Relaxed structures: NiFe

In NiFe, one Fe atom in 18 (site 1 of 2) was replaced by Cr, Cu or Ru. All runs used one cell of 36 atoms, in which the atoms and the lattice relaxed.

NiFe (Cmmm), spin-polarized, relaxed in PBE:
{"group": "Cmmm", "cell": {"a": 3.59, "b": 10.764, "c": 3.529}, "sites": [["Fe", "2c", 0, 0.5, 0.5], ["Fe", "4i", 0, 0.3356, 0], ["Ni", "2a", 0, 0, 0], ["Ni", "4j", 0, 0.1672, 0.5]]}

Cr substituting for Fe (site 1 of 2) in NiFe (Cmmm), 1 in 18, spin-polarized, relaxed in PBE (doubtful):
{"group": "Cmmm", "cell": {"a": 10.708, "b": 10.773, "c": 7.082}, "sites": [["Cr", "2b", 0, 0.5, 0], ["Fe", "2c", 0, 0.5, 0.5], ["Fe", "4i", 0, 0.1655, 0], ["Fe", "4j", 0, 0.1657, 0.5], ["Fe", "8o", 0.1643, 0.5, 0.2492], ["Fe", "16r", 0.1651, 0.166, 0.2507], ["Ni", "4g", 0.167, 0, 0], ["Ni", "4h", 0.1668, 0, 0.5], ["Ni", "4k", 0, 0, 0.2489], ["Ni", "8n", 0, 0.3328, 0.2494], ["Ni", "8p", 0.1666, 0.3328, 0], ["Ni", "8q", 0.1666, 0.3334, 0.5]]}

Cu substituting for Fe (site 1 of 2) in NiFe (Cmmm), 1 in 18, spin-polarized, relaxed in PBE:
{"group": "Cmmm", "cell": {"a": 10.72, "b": 10.774, "c": 7.087}, "sites": [["Cu", "2d", 0, 0, 0.5], ["Fe", "2a", 0, 0, 0], ["Fe", "4g", 0.1676, 0.5, 0], ["Fe", "4h", 0.167, 0.5, 0.5], ["Fe", "8n", 0, 0.1663, 0.2502], ["Fe", "16r", 0.1664, 0.3356, 0.2493], ["Ni", "4i", 0, 0.3337, 0], ["Ni", "4j", 0, 0.3339, 0.5], ["Ni", "4l", 0, 0.5, 0.2502], ["Ni", "8o", 0.1665, 0, 0.2488], ["Ni", "8p", 0.166, 0.1676, 0], ["Ni", "8q", 0.1673, 0.1682, 0.5]]}

Ru substituting for Fe (site 1 of 2) in NiFe (Cmmm), 1 in 18, spin-polarized, relaxed in PBE:
{"group": "Cmmm", "cell": {"a": 10.759, "b": 10.794, "c": 7.094}, "sites": [["Fe", "2c", 0, 0.5, 0.5], ["Fe", "4i", 0, 0.165, 0], ["Fe", "4j", 0, 0.1655, 0.5], ["Fe", "8o", 0.166, 0.5, 0.2521], ["Fe", "16r", 0.1645, 0.1663, 0.2506], ["Ni", "4g", 0.1667, 0, 0], ["Ni", "4h", 0.1663, 0, 0.5], ["Ni", "4k", 0, 0, 0.2496], ["Ni", "8n", 0, 0.3314, 0.2516], ["Ni", "8p", 0.1675, 0.3315, 0], ["Ni", "8q", 0.1674, 0.333, 0.5], ["Ru", "2b", 0, 0.5, 0]]}
